Relaxed structures: Li4AgCuSb2

In Li4AgCuSb2, every Sb atom was replaced by As or Bi. Each began in the structure of Li4AgCuSb2, and the atoms and the lattice relaxed within its symmetry.

Li4AgCuBi2 (R3m), relaxed in PBE:
{"group": "R3m", "cell": {"a": 4.735, "c": 23.193}, "sites": [["Ag", "3a", 0, 0, 0.4982], ["Bi", "3a", 0, 0, 0.3708], ["Bi", "3a", 0, 0, 0.8804], ["Cu", "3a", 0, 0, 0.0021], ["Li", "3a", 0, 0, 0.1223], ["Li", "3a", 0, 0, 0.2468], ["Li", "3a", 0, 0, 0.6268], ["Li", "3a", 0, 0, 0.7527]]}

Li4AgCuAs2 (R3m), held on the lattice of Li4AgCuSb2, relaxed in PBE:
{"group": "R3m", "cell": {"a": 4.596, "c": 22.525}, "sites": [["Ag", "3a", 0, 0, 0.5001], ["As", "3a", 0, 0, 0.3735], ["As", "3a", 0, 0, 0.8829], ["Cu", "3a", 0, 0, 0.9976], ["Li", "3a", 0, 0, 0.1201], ["Li", "3a", 0, 0, 0.2493], ["Li", "3a", 0, 0, 0.6262], ["Li", "3a", 0, 0, 0.7504]]}
